Relaxed structures: Ca5In

In Ca5In, a fraction x of the In atoms was replaced by Li. Every composition used one cell of 12 atoms with 2 of these sites, and the atoms and the lattice relaxed.

Ca5In (P-1), relaxed in r2SCAN (doubtful: the k-mesh, or the interpolation on it, may be too coarse):
{"group": "P-1", "cell": {"a": 4.156, "b": 7.106, "c": 8.4, "alpha": 107.74, "beta": 90.06, "gamma": 106.93}, "sites": [["Ca", "1a", 0, 0, 0], ["Ca", "2i", 0.3381, 0.6764, 0.1995], ["Ca", "2i", 0.3587, 0.7169, 0.6447], ["In", "1b", 0, 0, 0.5]]}

Ca5In (P-1), relaxed in PBEsol (doubtful: the k-mesh, or the interpolation on it, may be too coarse):
{"group": "P-1", "cell": {"a": 4.075, "b": 6.956, "c": 8.35, "alpha": 107.94, "beta": 90.06, "gamma": 106.98}, "sites": [["Ca", "1a", 0, 0, 0], ["Ca", "2i", 0.3377, 0.6756, 0.2005], ["Ca", "2i", 0.3578, 0.7153, 0.6441], ["In", "1b", 0, 0, 0.5]]}

Ca5In (P-1), relaxed in HSE06 (doubtful: the k-mesh, or the interpolation on it, may be too coarse):
{"group": "P-1", "cell": {"a": 4.197, "b": 7.158, "c": 8.393, "alpha": 107.48, "beta": 90.1, "gamma": 106.95}, "sites": [["Ca", "1a", 0, 0, 0], ["Ca", "2i", 0.3383, 0.6769, 0.1975], ["Ca", "2i", 0.3575, 0.7147, 0.6461], ["In", "1b", 0, 0, 0.5]]}

Ca10LiIn (P-1), relaxed in PBEsol:
{"group": "P-1", "cell": {"a": 6.921, "b": 8.035, "c": 9.247, "alpha": 102.56, "beta": 108.22, "gamma": 106.87}, "sites": [["Ca", "2i", 0.0037, 0.7482, 0.0017], ["Ca", "2i", 0.0737, 0.1119, 0.3556], ["Ca", "2i", 0.0789, 0.606, 0.361], ["Ca", "2i", 0.4622, 0.3212, 0.7977], ["Ca", "2i", 0.4687, 0.8114, 0.8037], ["In", "1h", 0.5, 0.5, 0.5], ["Li", "1f", 0.5, 0, 0.5]]}

Ca10LiIn (P-1), relaxed in HSE06:
{"group": "P-1", "cell": {"a": 7.057, "b": 8.155, "c": 9.509, "alpha": 102.38, "beta": 107.29, "gamma": 106.69}, "sites": [["Ca", "2i", 0.005, 0.7499, 0.0026], ["Ca", "2i", 0.0807, 0.1137, 0.3585], ["Ca", "2i", 0.0851, 0.6085, 0.3624], ["Ca", "2i", 0.4582, 0.3193, 0.7974], ["Ca", "2i", 0.4639, 0.8107, 0.8017], ["In", "1h", 0.5, 0.5, 0.5], ["Li", "1f", 0.5, 0, 0.5]]}

Ca10LiIn (P-1), relaxed in HISS:
{"group": "P-1", "cell": {"a": 7.09, "b": 8.149, "c": 9.587, "alpha": 102.24, "beta": 106.7, "gamma": 106.62}, "sites": [["Ca", "2i", 0.0053, 0.7505, 0.003], ["Ca", "2i", 0.0835, 0.1149, 0.36], ["Ca", "2i", 0.0877, 0.6091, 0.363], ["Ca", "2i", 0.4562, 0.3186, 0.797], ["Ca", "2i", 0.4617, 0.81, 0.8005], ["In", "1h", 0.5, 0.5, 0.5], ["Li", "1f", 0.5, 0, 0.5]]}

Ca5Li (P-1), relaxed in r2SCAN:
{"group": "P-1", "cell": {"a": 4.063, "b": 6.992, "c": 9.366, "alpha": 109.39, "beta": 90.05, "gamma": 106.76}, "sites": [["Ca", "1a", 0, 0, 0], ["Ca", "2i", 0.3271, 0.6546, 0.1921], ["Ca", "2i", 0.3574, 0.7155, 0.6438], ["Li", "1b", 0, 0, 0.5]]}

Ca5Li (P-1), relaxed in PBEsol:
{"group": "P-1", "cell": {"a": 4.006, "b": 6.99, "c": 8.842, "alpha": 107.97, "beta": 90.09, "gamma": 106.43}, "sites": [["Ca", "1a", 0, 0, 0], ["Ca", "2i", 0.3301, 0.6601, 0.19], ["Ca", "2i", 0.3547, 0.7099, 0.6462], ["Li", "1b", 0, 0, 0.5]]}

Ca5Li (P-1), relaxed in HSE06:
{"group": "P-1", "cell": {"a": 4.084, "b": 6.999, "c": 9.466, "alpha": 109.52, "beta": 90.13, "gamma": 106.77}, "sites": [["Ca", "1a", 0, 0, 0], ["Ca", "2i", 0.3268, 0.6539, 0.1925], ["Ca", "2i", 0.3581, 0.717, 0.6434], ["Li", "1b", 0, 0, 0.5]]}

Ca5Li (P-1), relaxed in HISS:
{"group": "P-1", "cell": {"a": 4.11, "b": 7.044, "c": 9.545, "alpha": 109.6, "beta": 90.15, "gamma": 106.71}, "sites": [["Ca", "1a", 0, 0, 0], ["Ca", "2i", 0.3267, 0.6536, 0.1927], ["Ca", "2i", 0.3581, 0.7172, 0.6431], ["Li", "1b", 0, 0, 0.5]]}
